Computed properties of Ti2TaCu3 (Cmmm)

Ti2TaCu3 was derived from Ti2MoAl3 (Cmmm) by replacing Mo by Ta, then replacing Al by Cu.

How was it computed?
VASP relaxed the cell in r2SCAN, with PBE PAW potentials (Ti_sv, Cu, Ta_pv), a 500 eV cutoff, Gaussian smearing of 0.1 eV. A copy was also relaxed with PBEsol (Quantum ESPRESSO) and the machine-learned potential PET-MAD-S 1.6.

Computing times, on virtual CPUs of a shared AMD EPYC server
Method | k-points | One run
r2SCAN (VASP) | 10×10×9 | not given
r2SCAN (GPAW) | 10×10×9 | 10 min on 8 CPUs
PBEsol (Quantum ESPRESSO) | 10×10×9 | not given
PET-MAD-S 1.6 | n/a | 1 s on 1 CPU
One run is the wall time to compute the 6-atom cell from scratch, at fixed geometry with those k-points, plus any analysis of its bands, orbitals and charges, which differs between methods.

The density of states is a broadened average over interpolated bands, and can be 20% or more from the value at the Fermi level itself.

Where are the atoms?
The crystal is orthorhombic (Cmmm). Its primitive cell in POSCAR format:
Ti2TaCu3
1.0
1.927 0 5.8035
1.927 0 -5.8035
0 3.8305 0
Cu Ti Ta
3 2 1
Direct
0.5 0.5 0.5
0.8314 0.1686 0.5
0.1686 0.8314 0.5
0.6648 0.3352 0
0.3352 0.6648 0
0 0 0

What does the calculation predict?
Property | Method and value
Formation energy (eV/atom) | r2SCAN gives 0.026, PBEsol gives −0.014, PET-MAD-S 1.6 gives 0.007
Volume per atom (Å³) | r2SCAN gives 14.28, PBEsol gives 13.88, PET-MAD-S 1.6 gives 14.15
Bulk modulus (GPa) | PET-MAD-S 1.6 gives 140
Density of states at E_F (states/eV per atom) | r2SCAN gives 0.92, PBEsol gives 0.90

It has no band gap in r2SCAN. The force field EAM has no result, as it relaxes the crystal to another structure.

What is known of its stability?
At 0 K, PET-MAD-S 1.6 finds no imaginary vibration in a supercell of 48 atoms. In r2SCAN it is unstable against its elements.